Relaxed structures: CdIn8

In CdIn8, a fraction x of the In atoms was replaced by Sn. Every composition used one cell of 9 atoms with 8 of these sites, and the atoms and the lattice relaxed.

CdIn8 (I4/mmm), relaxed in OFR2 (VASP):
{"group": "I4/mmm", "cell": {"a": 9.989, "c": 4.551}, "sites": [["Cd", "2a", 0, 0, 0], ["In", "8h", 0.1634, 0.1634, 0.5], ["In", "8i", 0, 0.3302, 0]]}

CdIn4Sn4 (Cm), relaxed in r2SCAN (VASP):
{"group": "Cm", "cell": {"a": 13.225, "b": 4.762, "c": 10.01, "beta": 130.79}, "sites": [["Cd", "2a", 0.4969, 0.5, 0.9989], ["In", "2a", 0.0012, 0, 0.6779], ["In", "2a", 0.1637, 0.5, 0.6713], ["In", "2a", 0.177, 0.5, 0.3414], ["In", "2a", 0.3329, 0, 0.9955], ["Sn", "2a", 0.0005, 0, 0.317], ["Sn", "2a", 0.157, 0.5, 0.0031], ["Sn", "2a", 0.3269, 0, 0.6639], ["Sn", "2a", 0.3438, 0, 0.3311]]}

CdIn4Sn4 (Cm), relaxed in OFR2 (VASP):
{"group": "Cm", "cell": {"a": 12.902, "b": 4.768, "c": 9.893, "beta": 130.68}, "sites": [["Cd", "2a", 0.4982, 0.5, 0.9984], ["In", "2a", 0.3282, 0, 0.3234], ["In", "2a", 0.3325, 0, 0.6635], ["In", "2a", 0.3399, 0, 0.0025], ["In", "2a", 0.4942, 0.5, 0.3235], ["Sn", "2a", 0.0058, 0, 0.6691], ["Sn", "2a", 0.1571, 0.5, 0.9992], ["Sn", "2a", 0.1708, 0.5, 0.3425], ["Sn", "2a", 0.1731, 0.5, 0.6779]]}

CdSn8 (I4/mmm), relaxed in r2SCAN (VASP):
{"group": "I4/mmm", "cell": {"a": 10.572, "c": 4.315}, "sites": [["Cd", "2a", 0, 0, 0], ["Sn", "8h", 0.1643, 0.1643, 0.5], ["Sn", "8i", 0, 0.3305, 0]]}
